Crystal record: RuPt3Al4 (P4/mmm)

This crystal was modelled from RuCu3Al4 (P4/mmm) by replacing Cu by Pt.

We optimised the atoms and lattice with plane-wave r2SCAN in our DFT code, keeping the symmetry. For comparison we relaxed it with the hybrid HSE06 (our DFT code) and PBEsol (our DFT code).

Computing times, on virtual CPUs of a shared AMD EPYC server
Method | k-points | One run
r2SCAN (our DFT code) | 10×10×7 | 51 s on 1 CPU
r2SCAN (VASP) | 10×10×7 | not given
PBEsol (our DFT code) | 10×10×7 | 45 s on 1 CPU
r2SCAN (our DFT code, second run) | 10×10×7 | 30 s on 1 CPU
TM (VASP) | 10×10×7 | not given
HSE12s (our DFT code) | 8×8×6 | 53 s on 6 CPUs
HSE06 (our DFT code) | 8×8×6 | 50 s on 6 CPUs
RPA@r2SCAN (VASP) | n/a | not given
One run is the wall time to compute the 8-atom cell from scratch, at fixed geometry with those k-points, plus any analysis of its bands, orbitals and charges, which differs between methods. The RPA's time for a cell covers about twenty starts of its program, on the primitive cell and several k-meshes, which count as one run.

HSE06 tends to make a metal's bands too wide and its moments too large, so a GGA is often nearer to measurement. The density of states is a broadened average over interpolated bands, and can be 20% or more from the value at the Fermi level itself.

data_RuPt3Al4
_symmetry_space_group_name_H-M 'P4/mmm'
_symmetry_Int_Tables_number 123
_cell_length_a 4.106
_cell_length_b 4.106
_cell_length_c 6.655
_cell_angle_alpha 90
_cell_angle_beta 90
_cell_angle_gamma 90
loop_
_atom_site_label
_atom_site_fract_x
_atom_site_fract_y
_atom_site_fract_z
Al1 0 0.5 0.2415
Pt1 0 0 0.5
Pt2 0.5 0.5 0
Pt3 0.5 0.5 0.5
Ru1 0 0 0

Formation energy (eV/atom): r2SCAN gives −0.978, HSE06 gives −1.103, PBEsol gives −0.915
Volume per atom (Å³): r2SCAN gives 14.02, HSE06 gives 13.95, PBEsol gives 13.94
Bulk modulus (GPa): r2SCAN gives 211, HSE06 gives 212, PBEsol gives 210
Density of states at E_F (states/eV per atom): r2SCAN gives 0.25, HSE06 gives 0.20, PBEsol gives 0.27
Shear modulus (GPa): r2SCAN gives 77, HSE06 gives 88, PBEsol gives 78
Debye temperature from elasticity (K): r2SCAN gives 355, HSE06 gives 378, PBEsol gives 356

It has no band gap in r2SCAN. It has none in HSE12s or HSE06 either.

At 0 K, PBEsol finds it unstable, with imaginary vibration at the zone centre (down to 28i cm⁻¹). The RPA's numerical error is about 5 meV per atom in a crystal with a clear gap and 15 in one without, or at times three times that, so it doesn't resolve smaller differences. In RPA@r2SCAN (VASP), at the r2SCAN geometry, this crystal's formation energy from the elements is −0.936 eV/atom.